Relaxed structures: AgGaOS

Biaxial strain was applied to AgGaOS in the (010) plane. Positive strain is tensile. Indices refer to the conventional cell of the ordered crystal (Pmm2). The atoms and the rest of the lattice relaxed, so that the only stress is the imposed one.

AgGaOS (Pmm2), relaxed in PBEsol (VASP):
{"group": "Pmm2", "cell": {"a": 3.27, "b": 3.64, "c": 5.678}, "sites": [["Ag", "1c", 0.5, 0, 0.5889], ["Ga", "1b", 0, 0.5, 0.1601], ["O", "1d", 0.5, 0.5, 0.3298], ["S", "1a", 0, 0, 0.9212]]}

AgGaOS (Pmm2), -1.2% biaxial strain in the (010) plane, relaxed in PBEsol (VASP):
{"group": "Pmm2", "cell": {"a": 3.23, "b": 3.682, "c": 5.61}, "sites": [["Ag", "1c", 0.5, 0, 0.5852], ["Ga", "1b", 0, 0.5, 0.1592], ["O", "1d", 0.5, 0.5, 0.333], ["S", "1a", 0, 0, 0.9227]]}

AgGaOS (Pmm2), -2.4% biaxial strain in the (010) plane, relaxed in PBEsol (VASP):
{"group": "Pmm2", "cell": {"a": 3.191, "b": 3.727, "c": 5.542}, "sites": [["Ag", "1c", 0.5, 0, 0.5811], ["Ga", "1b", 0, 0.5, 0.1582], ["O", "1d", 0.5, 0.5, 0.3363], ["S", "1a", 0, 0, 0.9244]]}

AgGaOS (Pmm2), -3.6% biaxial strain in the (010) plane, relaxed in PBEsol (VASP):
{"group": "Pmm2", "cell": {"a": 3.152, "b": 3.775, "c": 5.474}, "sites": [["Ag", "1c", 0.5, 0, 0.5768], ["Ga", "1b", 0, 0.5, 0.157], ["O", "1d", 0.5, 0.5, 0.34], ["S", "1a", 0, 0, 0.9262]]}

AgGaOS (Pmm2), -3.6% biaxial strain in the (010) plane, other dimensions held, relaxed in PBEsol (VASP):
{"group": "Pmm2", "cell": {"a": 3.152, "b": 3.64, "c": 5.474}, "sites": [["Ag", "1c", 0.5, 0, 0.5812], ["Ga", "1b", 0, 0.5, 0.1581], ["O", "1d", 0.5, 0.5, 0.3387], ["S", "1a", 0, 0, 0.9221]]}
